Computed properties of TiW2TaSi4 (Pmm2)

The starting structure is that of TiSi (Pmm2), with 1/2 of the Ti replaced by W and 1/4 of the Ti replaced by Ta in one ordered arrangement.

How was it computed?
The geometry is from PBE (VASP, 450 eV cutoff) under symmetry constraints. Values from the machine-learned potential SevenNet-l3i5 follow a separate relaxation.

Computing times, on virtual CPUs of a shared server
Method | k-points | One run
PBE (VASP) | 13×5×8 | 4.3 min on 1 CPU
r2SCAN (VASP) | 13×5×8 | 5.8 min on 6 CPUs
SevenNet-l3i5 | n/a | 1 s on 1 CPU
One run is the wall time to compute the 8-atom cell from scratch, at fixed geometry with those k-points, plus any analysis of its bands, orbitals and charges, which differs between methods.

The density of states is a broadened average over interpolated bands, and can be 20% or more from the value at the Fermi level itself.

Where are the atoms?
The crystal is orthorhombic (Pmm2). Its primitive cell in JSON:
{"lattice_angstrom": [[3.0194, 0.0, 0.0], [0.0, 7.7539, 0.0], [0.0, 0.0, 5.211]], "species": ["Si", "Si", "Si", "Si", "Ti", "Ta", "W", "W"], "fractional": [[0.0, 0.7574, 0.6383], [0.0, 0.2426, 0.6383], [0.5, 0.2426, 0.1294], [0.5, 0.7574, 0.1294], [0.0, 0.5, 0.9689], [0.5, 0.5, 0.4665], [0.5, 0.0, 0.4669], [0.0, 0.0, 0.9683]]}

What does the calculation predict?
Property | PBE | SevenNet-l3i5
Formation energy (eV/atom) | −0.223 | −0.295
Bulk modulus (GPa) | n/a | 160
Density of states within 0.4 eV of E_F (states/eV per atom) | 0.48 | n/a

What is known of its stability?
At 0 K, SevenNet-l3i5 finds no imaginary vibration in a supercell of 64 atoms.